Relaxed structures: CdIn2S4

The Cd and In atoms of CdIn2S4 were arranged in different patterns on the sites that they share. All patterns used one cell of 14 atoms with 6 of these sites, and the atoms and the lattice relaxed.

CdIn2S4 (C2), relaxed in r2SCAN (VASP):
{"group": "C2", "cell": {"a": 8.101, "b": 11.165, "c": 5.728, "beta": 134.99}, "sites": [["Cd", "2a", 0, 0.0001, 0], ["In", "2a", 0, 0.5, 0], ["In", "2b", 0, 0.75, 0.5], ["S", "4c", 0.2341, 0.3665, 0.9796], ["S", "4c", 0.2456, 0.1334, 0.5117]]}

CdIn2S4 (C2), relaxed in PBEsol (GPAW):
{"group": "C2", "cell": {"a": 7.966, "b": 11.058, "c": 5.634, "beta": 134.99}, "sites": [["Cd", "2a", 0, 0, 0], ["In", "2a", 0, 0.5, 0], ["In", "2b", 0, 0.75, 0.5], ["S", "4c", 0.2291, 0.3644, 0.4916], ["S", "4c", 0.2376, 0.1356, 0.9667]]}

CdIn2S4 (Fmm2), relaxed in r2SCAN (VASP):
{"group": "Fmm2", "cell": {"a": 7.898, "b": 7.899, "c": 11.639}, "sites": [["Cd", "4a", 0, 0, 0.25], ["In", "8b", 0.25, 0.25, 0.5], ["S", "8c", 0, 0.2312, 0.6286], ["S", "8d", 0.2311, 0, 0.8714]]}

CdIn2S4 (Fmm2), relaxed in PBEsol (GPAW):
{"group": "Fmm2", "cell": {"a": 7.815, "b": 7.817, "c": 11.383}, "sites": [["Cd", "4a", 0, 0, 0.25], ["In", "8b", 0.25, 0.25, 0.5], ["S", "8c", 0, 0.2263, 0.6323], ["S", "8d", 0.2262, 0, 0.8677]]}

CdIn2S4 (Aem2), relaxed in r2SCAN (VASP):
{"group": "Aem2", "cell": {"a": 8.101, "b": 8.065, "c": 11.217}, "sites": [["Cd", "4a", 0, 0, 0.0053], ["In", "4b", 0.5, 0, 0.4942], ["In", "4c", 0.2431, 0.25, 0.2499], ["S", "4c", 0.0144, 0.25, 0.6394], ["S", "4c", 0.493, 0.25, 0.6282], ["S", "8d", 0.2538, 0.011, 0.8665]]}

CdIn2S4 (Aem2), relaxed in PBEsol (GPAW):
{"group": "Aem2", "cell": {"a": 7.965, "b": 7.944, "c": 11.089}, "sites": [["Cd", "4a", 0, 0, 0.005], ["In", "4b", 0.5, 0, 0.4947], ["In", "4c", 0.2419, 0.25, 0.25], ["S", "4c", 0.0213, 0.25, 0.6402], ["S", "4c", 0.4868, 0.25, 0.6317], ["S", "8d", 0.252, 0.0175, 0.8642]]}

CdIn2S4 (Ama2), relaxed in r2SCAN (VASP):
{"group": "Ama2", "cell": {"a": 8.074, "b": 8.084, "c": 11.259}, "sites": [["Cd", "4a", 0, 0, 0.9932], ["In", "4a", 0, 0, 0.5068], ["In", "4b", 0.25, 0.265, 0.2508], ["S", "4b", 0.25, 0.0212, 0.8621], ["S", "4b", 0.25, 0.4991, 0.8718], ["S", "8c", 0.0092, 0.2491, 0.6327]]}

CdIn2S4 (Ama2), relaxed in PBEsol (GPAW):
{"group": "Ama2", "cell": {"a": 7.956, "b": 7.954, "c": 11.13}, "sites": [["Cd", "4a", 0, 0, 0.9928], ["In", "4a", 0, 0, 0.5071], ["In", "4b", 0.25, 0.2638, 0.2508], ["S", "4b", 0.25, 0.0266, 0.8604], ["S", "4b", 0.25, 0.4918, 0.8692], ["S", "8c", 0.0154, 0.2514, 0.6349]]}
